Relaxed structures: Mn4OsGe

In Mn4OsGe, a fraction x of the Ge atoms was replaced by Si. Every composition used one cell of 12 atoms with 2 of these sites, and the atoms and the lattice relaxed.

Mn4OsGe (Cmmm), spin-polarized, relaxed in r2SCAN:
{"group": "Cmmm", "cell": {"a": 3.968, "b": 10.696, "c": 3.929}, "sites": [["Ge", "2c", 0, 0.5, 0.5], ["Mn", "4i", 0, 0.3325, 0], ["Mn", "4j", 0, 0.1641, 0.5], ["Os", "2a", 0, 0, 0]]}

Mn8Os2SiGe (C2/m), spin-polarized, relaxed in PBEsol (doubtful):
{"group": "C2/m", "cell": {"a": 7.238, "b": 7.197, "c": 5.7, "beta": 108.49}, "sites": [["Ge", "2b", 0, 0.5, 0], ["Mn", "4i", 0.1612, 0, 0.6514], ["Mn", "4i", 0.1637, 0.5, 0.649], ["Mn", "8j", 0.086, 0.2467, 0.3437], ["Os", "4e", 0.25, 0.25, 0], ["Si", "2a", 0, 0, 0]]}

Mn4OsSi (P2/m), spin-polarized, relaxed in r2SCAN:
{"group": "P2/m", "cell": {"a": 3.791, "b": 3.795, "c": 5.853, "beta": 108.89}, "sites": [["Mn", "2m", 0.3345, 0, 0.669], ["Mn", "2n", 0.1636, 0.5, 0.3269], ["Os", "1a", 0, 0, 0], ["Si", "1e", 0.5, 0.5, 0]]}

Mn4OsSi (P2/m), spin-polarized, relaxed in PBEsol (doubtful):
{"group": "P2/m", "cell": {"a": 3.593, "b": 3.566, "c": 5.687, "beta": 108.36}, "sites": [["Mn", "2m", 0.3294, 0, 0.6576], ["Mn", "2n", 0.1738, 0.5, 0.3488], ["Os", "1a", 0, 0, 0], ["Si", "1e", 0.5, 0.5, 0]]}
